Orthorhombic ScNbCo2Sb2 from first principles

The starting structure is a calculated one from the Open Quantum Materials Database.

The geometry is from HSE06 (our DFT code, 420 eV cutoff) under symmetry constraints. Values from r2SCAN (our DFT code) and the machine-learned potential PET-OMat-S follow a separate relaxation.

Computing times, on virtual CPUs of a shared AMD EPYC server
Method | k-points | One run
HSE06 (our DFT code) | 7×3×5 | 1.7 min on 4 CPUs
HSE06 (VASP) | 4×2×3 | not given
r2SCAN (our DFT code) | 7×3×5 | 1.7 min on 1 CPU
r2SCAN+rVV10 (our DFT code) | 7×3×5 | 63 s on 1 CPU
HSEsol (VASP) | 4×2×3 | not given
G0W0@r2SCAN (VASP) | 4×2×3 | not given
evGW0@PBEsol (VASP) | 4×2×3 | not given
PET-OMat-S | n/a | under 1 s on 1 CPU
PBEsol+DMFT (w2dynamics) | 8×6×4 | not given
One run is the wall time to compute the 12-atom cell from scratch, at fixed geometry with those k-points, plus any analysis of its bands, orbitals and charges, which differs between methods. Semilocal runs correct the energies, forces and stresses of HSE06 (VASP) and HSEsol (VASP) for a coarse k-mesh, and a single run's time leaves them out. DMFT's k-points and times are for primitive cells, which can have fewer atoms, and one run covers its bands and all the iterations of its loop.

The properties listed below are for a state with no moment on Co. Spin-orbit coupling is left out of the properties listed below, though the crystal holds Sb.

Property | Method and value
Band gap (eV) | HSE06 gives 1.23, r2SCAN gives 0.94
Formation energy (eV/atom) | HSE06 gives −0.580, r2SCAN gives −0.636, PET-OMat-S gives −0.599
Volume per atom (Å³) | HSE06 gives 17.52, r2SCAN gives 17.82, PET-OMat-S gives 18.18
Bulk modulus (GPa) | PET-OMat-S gives 134
Harmonic-mean electron mass (m_e) | r2SCAN gives 1.421
Harmonic-mean hole mass (m_e) | r2SCAN gives 1.11

In HSE06 the gap is indirect; the conduction edge is mainly Co d and Nb d. The self-consistent evGW0@PBEsol in the program VASP gives a band gap of 1.10 eV. Dynamical mean-field theory (PBEsol+DMFT in w2dynamics; U = 7.3 eV and J = 0.88 eV on Co d; U = 3 eV and J = 0.48 eV on Nb d; a static U of 2 eV on Sb p) describes the paramagnet at 600 K. Such results depend on U and J, and a gap is typically 0.6 eV off. The paramagnet is an insulator, whose states are 69% Co and Nb d just below the gap and 79% just above. It has a gap of about 0.7 eV and no large unscreened d moment.

At 0 K, PBEsol in our DFT code finds no imaginary vibration at the zone centre.

{"space_group": "Pmn21 (No. 31)", "abc_angstrom": [4.209, 8.4, 5.948], "angles": [90, 90, 90], "sites": [["Sc", "2a", 0, 0.1238, 0.0018], ["Co", "2a", 0, 0.3851, 0.7283], ["Co", "2a", 0, 0.8593, 0.7579], ["Nb", "2a", 0, 0.6256, 0.9827], ["Sb", "2a", 0, 0.1237, 0.502], ["Sb", "2a", 0, 0.6265, 0.4812]]}